Relaxed structures: ZrReS2Te2

Hydrostatic pressure was applied to ZrReS2Te2. The atoms and the lattice relaxed at each pressure.

ZrReS2Te2 (P-6m2), unstable to distortion according to a learned potential, relaxed in r2SCAN+D3(BJ) (VASP):
{"group": "P-6m2", "cell": {"a": 3.413, "c": 13.613}, "sites": [["Re", "1d", "1/3", "2/3", 0.5], ["S", "2i", "2/3", "1/3", 0.397], ["Te", "2h", "1/3", "2/3", 0.1572], ["Zr", "1e", "2/3", "1/3", 0]]}

ZrReS2Te2 (P-6m2), unstable to distortion according to a learned potential, relaxed in r2SCAN+rVV10 (VASP):
{"group": "P-6m2", "cell": {"a": 3.416, "c": 13.709}, "sites": [["Re", "1d", "1/3", "2/3", 0.5], ["S", "2i", "2/3", "1/3", 0.3975], ["Te", "2h", "1/3", "2/3", 0.1569], ["Zr", "1e", "2/3", "1/3", 0]]}

ZrReS2Te2 (P-6m2), at 0.5 GPa, relaxed in r2SCAN+D3(BJ) (VASP):
{"group": "P-6m2", "cell": {"a": 3.399, "c": 13.533}, "sites": [["Re", "1d", "1/3", "2/3", 0.5], ["S", "2i", "2/3", "1/3", 0.3962], ["Te", "2h", "1/3", "2/3", 0.1589], ["Zr", "1e", "2/3", "1/3", 0]]}

ZrReS2Te2 (P-6m2), at 0.5 GPa, relaxed in rev-vdW-DF2 (VASP):
{"group": "P-6m2", "cell": {"a": 3.384, "c": 13.533}, "sites": [["Re", "1d", "1/3", "2/3", 0.5], ["S", "2i", "2/3", "1/3", 0.3945], ["Te", "2h", "1/3", "2/3", 0.1623], ["Zr", "1e", "2/3", "1/3", 0]]}

ZrReS2Te2 (P-6m2), at 0.5 GPa, relaxed in r2SCAN+rVV10 (VASP):
{"group": "P-6m2", "cell": {"a": 3.404, "c": 13.604}, "sites": [["Re", "1d", "1/3", "2/3", 0.5], ["S", "2i", "2/3", "1/3", 0.3966], ["Te", "2h", "1/3", "2/3", 0.1588], ["Zr", "1e", "2/3", "1/3", 0]]}

ZrReS2Te2 (P-6m2), at 1 GPa, relaxed in r2SCAN+D3(BJ) (VASP):
{"group": "P-6m2", "cell": {"a": 3.384, "c": 13.472}, "sites": [["Re", "1d", "1/3", "2/3", 0.5], ["S", "2i", "2/3", "1/3", 0.3954], ["Te", "2h", "1/3", "2/3", 0.1607], ["Zr", "1e", "2/3", "1/3", 0]]}

ZrReS2Te2 (P-6m2), at 1 GPa, relaxed in r2SCAN+rVV10 (VASP):
{"group": "P-6m2", "cell": {"a": 3.392, "c": 13.525}, "sites": [["Re", "1d", "1/3", "2/3", 0.5], ["S", "2i", "2/3", "1/3", 0.3957], ["Te", "2h", "1/3", "2/3", 0.1603], ["Zr", "1e", "2/3", "1/3", 0]]}

ZrReS2Te2 (P-6m2), at 1.5 GPa, relaxed in r2SCAN+D3(BJ) (VASP):
{"group": "P-6m2", "cell": {"a": 3.373, "c": 13.399}, "sites": [["Re", "1d", "1/3", "2/3", 0.5], ["S", "2i", "2/3", "1/3", 0.3946], ["Te", "2h", "1/3", "2/3", 0.1621], ["Zr", "1e", "2/3", "1/3", 0]]}

ZrReS2Te2 (P-6m2), at 1.5 GPa, relaxed in rev-vdW-DF2 (VASP):
{"group": "P-6m2", "cell": {"a": 3.365, "c": 13.381}, "sites": [["Re", "1d", "1/3", "2/3", 0.5], ["S", "2i", "2/3", "1/3", 0.3929], ["Te", "2h", "1/3", "2/3", 0.1648], ["Zr", "1e", "2/3", "1/3", 0]]}

ZrReS2Te2 (P-6m2), at 1.5 GPa, relaxed in r2SCAN+rVV10 (VASP):
{"group": "P-6m2", "cell": {"a": 3.382, "c": 13.456}, "sites": [["Re", "1d", "1/3", "2/3", 0.5], ["S", "2i", "2/3", "1/3", 0.395], ["Te", "2h", "1/3", "2/3", 0.1617], ["Zr", "1e", "2/3", "1/3", 0]]}

ZrReS2Te2 (P-6m2), at 2 GPa, relaxed in r2SCAN+D3(BJ) (VASP):
{"group": "P-6m2", "cell": {"a": 3.364, "c": 13.341}, "sites": [["Re", "1d", "1/3", "2/3", 0.5], ["S", "2i", "2/3", "1/3", 0.394], ["Te", "2h", "1/3", "2/3", 0.1633], ["Zr", "1e", "2/3", "1/3", 0]]}

ZrReS2Te2 (P-6m2), at 2 GPa, relaxed in rev-vdW-DF2 (VASP):
{"group": "P-6m2", "cell": {"a": 3.359, "c": 13.311}, "sites": [["Re", "1d", "1/3", "2/3", 0.5], ["S", "2i", "2/3", "1/3", 0.3921], ["Te", "2h", "1/3", "2/3", 0.1656], ["Zr", "1e", "2/3", "1/3", 0]]}

ZrReS2Te2 (P-6m2), at 2 GPa, relaxed in r2SCAN+rVV10 (VASP):
{"group": "P-6m2", "cell": {"a": 3.373, "c": 13.394}, "sites": [["Re", "1d", "1/3", "2/3", 0.5], ["S", "2i", "2/3", "1/3", 0.3944], ["Te", "2h", "1/3", "2/3", 0.1628], ["Zr", "1e", "2/3", "1/3", 0]]}
